Relaxed structures: ScAlN2

Biaxial strain was applied to ScAlN2 in the (001) plane. Positive strain is tensile. The atoms and the rest of the lattice relaxed, so that the only stress is the imposed one.

ScAlN2 (P4/mmm), relaxed in N12 (VASP):
{"group": "P4/mmm", "cell": {"a": 3.016, "c": 4.285}, "sites": [["Al", "1b", 0, 0, 0.5], ["N", "1a", 0, 0, 0], ["N", "1d", 0.5, 0.5, 0.5], ["Sc", "1c", 0.5, 0.5, 0]]}

ScAlN2 (P4/mmm), -0.8% biaxial strain in the (001) plane, relaxed in r2SCAN (VASP):
{"group": "P4/mmm", "cell": {"a": 3.025, "c": 4.348}, "sites": [["Al", "1b", 0, 0, 0.5], ["N", "1a", 0, 0, 0], ["N", "1d", 0.5, 0.5, 0.5], ["Sc", "1c", 0.5, 0.5, 0]]}

ScAlN2 (P4/mmm), -0.8% biaxial strain in the (001) plane, relaxed in PBEsol (Quantum ESPRESSO):
{"group": "P4/mmm", "cell": {"a": 3.01, "c": 4.333}, "sites": [["Al", "1b", 0, 0, 0.5], ["N", "1a", 0, 0, 0], ["N", "1d", 0.5, 0.5, 0.5], ["Sc", "1c", 0.5, 0.5, 0]]}

ScAlN2 (P4/mmm), -0.8% biaxial strain in the (001) plane, relaxed in N12 (VASP):
{"group": "P4/mmm", "cell": {"a": 2.992, "c": 4.309}, "sites": [["Al", "1b", 0, 0, 0.5], ["N", "1a", 0, 0, 0], ["N", "1d", 0.5, 0.5, 0.5], ["Sc", "1c", 0.5, 0.5, 0]]}

ScAlN2 (P4/mmm), +0.8% biaxial strain in the (001) plane, relaxed in r2SCAN (VASP):
{"group": "P4/mmm", "cell": {"a": 3.074, "c": 4.301}, "sites": [["Al", "1b", 0, 0, 0.5], ["N", "1a", 0, 0, 0], ["N", "1d", 0.5, 0.5, 0.5], ["Sc", "1c", 0.5, 0.5, 0]]}

ScAlN2 (P4/mmm), +0.8% biaxial strain in the (001) plane, relaxed in PBEsol (Quantum ESPRESSO):
{"group": "P4/mmm", "cell": {"a": 3.058, "c": 4.288}, "sites": [["Al", "1b", 0, 0, 0.5], ["N", "1a", 0, 0, 0], ["N", "1d", 0.5, 0.5, 0.5], ["Sc", "1c", 0.5, 0.5, 0]]}

ScAlN2 (P4/mmm), +0.8% biaxial strain in the (001) plane, relaxed in N12 (VASP):
{"group": "P4/mmm", "cell": {"a": 3.04, "c": 4.263}, "sites": [["Al", "1b", 0, 0, 0.5], ["N", "1a", 0, 0, 0], ["N", "1d", 0.5, 0.5, 0.5], ["Sc", "1c", 0.5, 0.5, 0]]}

ScAlN2 (P4/mmm), +1.6% biaxial strain in the (001) plane, relaxed in r2SCAN (VASP):
{"group": "P4/mmm", "cell": {"a": 3.098, "c": 4.279}, "sites": [["Al", "1b", 0, 0, 0.5], ["N", "1a", 0, 0, 0], ["N", "1d", 0.5, 0.5, 0.5], ["Sc", "1c", 0.5, 0.5, 0]]}

ScAlN2 (P4/mmm), +1.6% biaxial strain in the (001) plane, relaxed in PBEsol (Quantum ESPRESSO):
{"group": "P4/mmm", "cell": {"a": 3.083, "c": 4.267}, "sites": [["Al", "1b", 0, 0, 0.5], ["N", "1a", 0, 0, 0], ["N", "1d", 0.5, 0.5, 0.5], ["Sc", "1c", 0.5, 0.5, 0]]}

ScAlN2 (P4/mmm), +1.6% biaxial strain in the (001) plane, relaxed in N12 (VASP):
{"group": "P4/mmm", "cell": {"a": 3.064, "c": 4.241}, "sites": [["Al", "1b", 0, 0, 0.5], ["N", "1a", 0, 0, 0], ["N", "1d", 0.5, 0.5, 0.5], ["Sc", "1c", 0.5, 0.5, 0]]}

ScAlN2 (P4/mmm), +1.6% biaxial strain in the (001) plane, other dimensions held, relaxed in r2SCAN (VASP):
{"group": "P4/mmm", "cell": {"a": 3.098, "c": 4.324}, "sites": [["Al", "1b", 0, 0, 0.5], ["N", "1a", 0, 0, 0], ["N", "1d", 0.5, 0.5, 0.5], ["Sc", "1c", 0.5, 0.5, 0]]}

ScAlN2 (P4/mmm), +1.6% biaxial strain in the (001) plane, other dimensions held, relaxed in PBEsol (Quantum ESPRESSO):
{"group": "P4/mmm", "cell": {"a": 3.083, "c": 4.31}, "sites": [["Al", "1b", 0, 0, 0.5], ["N", "1a", 0, 0, 0], ["N", "1d", 0.5, 0.5, 0.5], ["Sc", "1c", 0.5, 0.5, 0]]}

ScAlN2 (P4/mmm), +1.6% biaxial strain in the (001) plane, other dimensions held, relaxed in N12 (VASP):
{"group": "P4/mmm", "cell": {"a": 3.064, "c": 4.285}, "sites": [["Al", "1b", 0, 0, 0.5], ["N", "1a", 0, 0, 0], ["N", "1d", 0.5, 0.5, 0.5], ["Sc", "1c", 0.5, 0.5, 0]]}
